Relaxed structures: CuGaSe2

In CuGaSe2, one Ga atom in 8 was replaced by Al or Ge. All runs used one cell of 32 atoms, in which the atoms and the lattice relaxed.

Al substituting for Ga in CuGaSe2 (I-42d), 1 in 8, relaxed in PBE (GPAW):
{"group": "I-4", "cell": {"a": 8.043, "c": 22.517}, "sites": [["Al", "2a", 0, 0, 0], ["Cu", "4e", 0, 0, 0.2506], ["Cu", "4f", 0, 0.5, 0.0005], ["Cu", "8g", 0.2491, 0.7509, 0.1246], ["Ga", "2b", 0, 0, 0.5], ["Ga", "2c", 0, 0.5, 0.25], ["Ga", "2d", 0, 0.5, 0.75], ["Ga", "8g", 0.2494, 0.2501, 0.1249], ["Se", "8g", 0.0017, 0.2497, 0.9386], ["Se", "8g", 0.0032, 0.7536, 0.1877], ["Se", "8g", 0.0032, 0.7524, 0.6871], ["Se", "8g", 0.0034, 0.253, 0.4375]]}

Ge substituting for Ga in CuGaSe2 (I-42d), 1 in 8, relaxed in PBE (GPAW):
{"group": "I-4", "cell": {"a": 8.067, "c": 22.673}, "sites": [["Cu", "4e", 0, 0, 0.2483], ["Cu", "4f", 0, 0.5, 0.0008], ["Cu", "8g", 0.2495, 0.2499, 0.8748], ["Ga", "2b", 0, 0, 0.5], ["Ga", "2c", 0, 0.5, 0.25], ["Ga", "2d", 0, 0.5, 0.75], ["Ga", "8g", 0.2455, 0.2483, 0.6261], ["Ge", "2a", 0, 0, 0], ["Se", "8g", 0.0015, 0.7518, 0.1869], ["Se", "8g", 0.002, 0.2632, 0.9354], ["Se", "8g", 0.0029, 0.252, 0.4372], ["Se", "8g", 0.0055, 0.7553, 0.689]]}
